Relaxed structures: TaNbNi

One point defect at a time was put into TaNbNi: Ni vacancy; Ta vacancy. The perfect cell has 36 atoms. Its lattice was held, and the atoms relaxed.

A neutral Ni vacancy in TaNbNi (Fmmm), 36-atom cell, relaxed in r2SCAN:
{"group": "C222", "cell": {"a": 8.852, "b": 14.554, "c": 8.675}, "sites": [["Nb", "4k", 0.25, 0.25, 0.5908], ["Nb", "4k", 0.25, 0.25, 0.907], ["Nb", "8l", 0.2425, 0.082, 0.0883], ["Nb", "8l", 0.2483, 0.0821, 0.4054], ["Ni", "2b", 0, 0.5, 0], ["Ni", "2c", 0, 0.5, 0.5], ["Ni", "2d", 0, 0, 0.5], ["Ni", "4g", 0, 0.1706, 0], ["Ni", "4g", 0, 0.336, 0], ["Ni", "4h", 0, 0.1663, 0.5], ["Ni", "4h", 0, 0.3343, 0.5], ["Ta", "8l", 0.0866, 0.0837, 0.7545], ["Ta", "8l", 0.0905, 0.2526, 0.2505], ["Ta", "8l", 0.0935, 0.4179, 0.7502]]}

A neutral Ni vacancy in TaNbNi (Fmmm), 36-atom cell, relaxed in PBEsol:
{"group": "C222", "cell": {"a": 8.789, "b": 14.446, "c": 8.641}, "sites": [["Nb", "4k", 0.25, 0.25, 0.5913], ["Nb", "4k", 0.25, 0.25, 0.907], ["Nb", "8l", 0.2424, 0.0818, 0.0885], ["Nb", "8l", 0.2485, 0.0823, 0.4052], ["Ni", "2b", 0, 0.5, 0], ["Ni", "2c", 0, 0.5, 0.5], ["Ni", "2d", 0, 0, 0.5], ["Ni", "4g", 0, 0.1701, 0], ["Ni", "4g", 0, 0.3357, 0], ["Ni", "4h", 0, 0.1663, 0.5], ["Ni", "4h", 0, 0.3343, 0.5], ["Ta", "8l", 0.0866, 0.0833, 0.7553], ["Ta", "8l", 0.0908, 0.2526, 0.2506], ["Ta", "8l", 0.094, 0.4178, 0.75]]}

A neutral Ta vacancy in TaNbNi (Fmmm), 36-atom cell, relaxed in r2SCAN:
{"group": "Amm2", "cell": {"a": 8.675, "b": 14.554, "c": 8.852}, "sites": [["Nb", "4c", 0.1537, 0, 0.8348], ["Nb", "4c", 0.3398, 0, 0.3378], ["Nb", "8f", 0.1586, 0.1645, 0.3315], ["Nb", "8f", 0.3414, 0.1726, 0.8301], ["Ni", "8f", 0.2517, 0.2499, 0.0816], ["Ni", "8f", 0.2524, 0.0826, 0.5869], ["Ni", "8f", 0.2533, 0.0816, 0.0781], ["Ta", "2a", 0, 0, 0.174], ["Ta", "2a", 0, 0, 0.4936], ["Ta", "2b", 0.5, 0, 0.7076], ["Ta", "4d", 0, 0.1661, 0.6736], ["Ta", "4d", 0, 0.1675, 0.9929], ["Ta", "4e", 0.5, 0.1606, 0.1665], ["Ta", "4e", 0.5, 0.1639, 0.4943]]}

A neutral Ta vacancy in TaNbNi (Fmmm), 36-atom cell, relaxed in PBEsol:
{"group": "Amm2", "cell": {"a": 8.641, "b": 14.446, "c": 8.789}, "sites": [["Nb", "4c", 0.1535, 0, 0.8343], ["Nb", "4c", 0.3402, 0, 0.3378], ["Nb", "8f", 0.1588, 0.1642, 0.3311], ["Nb", "8f", 0.3417, 0.1727, 0.8302], ["Ni", "8f", 0.2515, 0.2499, 0.0815], ["Ni", "8f", 0.2527, 0.0825, 0.587], ["Ni", "8f", 0.2539, 0.0816, 0.078], ["Ta", "2a", 0, 0, 0.1733], ["Ta", "2a", 0, 0, 0.4933], ["Ta", "2b", 0.5, 0, 0.711], ["Ta", "4d", 0, 0.1663, 0.6735], ["Ta", "4d", 0, 0.1672, 0.9923], ["Ta", "4e", 0.5, 0.1606, 0.1672], ["Ta", "4e", 0.5, 0.1638, 0.4944]]}
